Trigonal TlVCSn from first principles

This crystal was built from GaVCGe (P3m1; itself made from SiC by substitution) by replacing Ge by Sn, then replacing Ga by Tl.

Method
We optimised the atoms and lattice with plane-wave PBE in VASP, keeping the symmetry. For comparison we relaxed it with the machine-learned potential PET-OMat-S.

Computing times, on virtual CPUs of a shared server
Method | k-points | One run
PBE (VASP) | 13×13×5 | 1.7 min on 1 CPU
revTPSS (VASP) | 13×13×5 | 5.3 min on 1 CPU
PET-OMat-S | n/a | 1.2 s on 1 CPU
One run is the wall time to compute the 4-atom cell from scratch, at fixed geometry with those k-points, plus any analysis of its bands, orbitals and charges, which differs between methods.

A machine-learned potential finds that this structure, once disturbed, distorts and gains at least 402 meV per atom. The density of states is a broadened average over interpolated bands, and can be 20% or more from the value at the Fermi level itself. The formation energy's elemental references include diamond-cubic C. The Fermi velocity is from interpolated bands, which at times puts it 10 to 20% too low.

Structure
The crystal is trigonal (P3m1). Its primitive cell in fractional coordinates:
a, b, c = 3.459, 3.459, 8.028 Å; α, β, γ = 90°, 90°, 120°
C 0.3333 0.6667 0.8221
V 0.3333 0.6667 0.6037
Tl 0.6667 0.3333 0.9756
Sn 0.6667 0.3333 0.3486

Properties
Property | PBE | PET-OMat-S
Formation energy (eV/atom) | 0.960 | 0.939
Volume per atom (Å³) | 20.79 | 21.14
Density of states at E_F (states/eV per atom) | 0.62 | n/a
Mean Fermi velocity (10⁵ m/s) | 2.5 | n/a

It has no band gap in PBE, and the states at the Fermi level are mainly V d. Local-orbital PBE in the program CP2K has no result, as it failed a test of convergence.

Stability
At 0 K, PET-OMat-S finds almost no stiffness against one strain. In PBE it is unstable against its elements.